ScCuSnS3 (Ama2)

ScCuSnS3 was derived from YCuSnS3 (Ama2) by replacing Y by Sc.

The geometry is from PBEsol (our DFT code, 420 eV cutoff) under symmetry constraints. Single-point runs followed with the hybrid HSE06 (our DFT code) and the hybrid r2SCANh+SOC (our DFT code). Values from the machine-learned potential PET-OMat-S follow a separate relaxation.

Computing times, on virtual CPUs of a shared AMD EPYC server
Method | k-points | One run
PBEsol (our DFT code) | 3×7×7 | 79 s on 1 CPU
TASK (GPAW) | 3×7×7 | not given
r2SCAN (GPAW) | 3×7×7 | not given
HSE06 (our DFT code) | 2×4×4 | 1.8 min on 2 CPUs
r2SCANh+SOC (our DFT code) | 2×4×4 | 12 min on 6 CPUs
PET-OMat-S | n/a | under 1 s on 1 CPU
One run is the wall time to compute the 12-atom cell from scratch, at fixed geometry with those k-points, plus any analysis of its bands, orbitals and charges, which differs between methods.

The formation energy's elemental references include the S8 molecule. r2SCANh is a global hybrid on r2SCAN.

data_ScCuSnS3
_symmetry_space_group_name_H-M 'Ama2'
_symmetry_Int_Tables_number 40
_cell_length_a 9.56
_cell_length_b 12.61
_cell_length_c 3.743
_cell_angle_alpha 90
_cell_angle_beta 90
_cell_angle_gamma 90
loop_
_atom_site_label
_atom_site_fract_x
_atom_site_fract_y
_atom_site_fract_z
S1 0.25 0.4238 0.4769
S2 0.0563 0.1363 0.4911
Cu1 0.25 0.0315 0.4677
Sc1 0 0 0.9872
Sn1 0.25 0.2465 0.9071

Sn has 3 S at 2.76 to 2.79 Å.

Property | Method and value
Band gap (eV) | PBEsol gives 0.75, HSE06 gives 1.46, r2SCANh+SOC gives 1.45
Formation energy (eV/atom) | PBEsol gives −1.058, PET-OMat-S gives −0.989
Volume per atom (Å³) | PBEsol gives 18.80, PET-OMat-S gives 20.12
Bulk modulus (GPa) | PBEsol gives 49, PET-OMat-S gives 42
Harmonic-mean electron mass (m_e) | PBEsol gives 0.515
Harmonic-mean hole mass (m_e) | PBEsol gives 0.52
Shear modulus (GPa) | PBEsol gives 22, PET-OMat-S gives 18
Debye temperature from elasticity (K) | PBEsol gives 268, PET-OMat-S gives 245

In PBEsol the gap is indirect; the valence edge is mainly S p and Cu d; the conduction edge is mainly Sc d and Sn p.

At 0 K, PBEsol finds a vibration that is very soft or unstable. Local-orbital PBEsol in the program CP2K relaxes the crystal into a higher symmetry, or very nearly so.